Relaxed structures: TeSe5

One point defect at a time was put into TeSe5: Te vacancy; Se interstitial. The perfect cell has 30 atoms. Its lattice was held, and the atoms relaxed.

A neutral Te vacancy in TeSe5 (P1), 30-atom cell, relaxed in PBE (VASP):
29
Lattice="6.776 -3.881 -5.158 -6.8442 3.9339 -5.2536 2.1505 11.5198 -0.0398" pbc="T T T"
Se -1.587 4.041 -8.862
Se 0.876 7.754 -8.726
Se 1.086 0.024 -8.591
Se -0.486 0.915 -6.974
Se -2.755 4.744 -7.013
Se 1.685 4.741 -7.02
Se -0.62 8.699 -7.043
Se 3.889 8.537 -6.893
Se 3.945 0.781 -6.695
Te -0.678 6.79 -5.253
Se -5.066 6.92 -5.261
Te -2.954 10.604 -5.278
Se 1.643 10.782 -5.269
Te 1.666 2.851 -5.228
Se -2.923 3.021 -5.201
Se 6.2 2.96 -5.155
Te 8.471 6.636 -5.202
Se 3.934 6.822 -5.211
Se 5.462 7.681 -3.568
Se -3.58 7.768 -3.562
Se 1.036 0.012 -3.526
Se 3.262 3.846 -3.408
Se -1.597 4.102 -3.42
Se 0.922 7.736 -3.412
Se -1.399 11.615 -3.434
Se -0.377 0.887 -1.811
Se 4.006 8.562 -1.845
Se 1.721 4.65 -1.742
Se -0.58 8.555 -1.721

A neutral Se interstitial in TeSe5 (P1), 30-atom cell, relaxed in PBE (VASP):
31
Lattice="6.776 -3.881 -5.158 -6.8442 3.9339 -5.2536 2.1505 11.5198 -0.0398" pbc="T T T"
Se 0.966 7.679 -8.796
Se 0.858 0.522 -8.7
Se -1.367 3.954 -8.676
Se 4.311 9.148 -7.685
Se -0.568 8.571 -7.117
Se 4.1 0.946 -7.049
Se -0.702 1.312 -7.018
Se -2.938 4.709 -6.982
Se 1.813 4.713 -7.05
Se 3.039 8.134 -5.842
Se 1.59 10.991 -5.46
Te -0.707 6.628 -5.363
Te -2.898 10.426 -5.387
Te 3.991 -1.022 -5.318
Te 1.658 2.758 -5.318
Te 8.454 6.832 -5.264
Se -5.099 6.913 -5.321
Se 6.359 2.861 -5.238
Se -2.777 3.035 -5.234
Se 4.366 6.452 -4.958
Se 0.944 0.075 -3.663
Se -1.207 3.913 -3.599
Se -3.527 7.69 -3.623
Se -1.242 11.327 -3.576
Se 3.34 3.507 -3.474
Se 0.932 7.534 -3.545
Se 5.804 7.662 -3.428
Se -0.513 1.026 -1.925
Se 1.859 4.567 -1.883
Se -0.478 8.431 -1.814
Se 4.161 8.451 -1.833
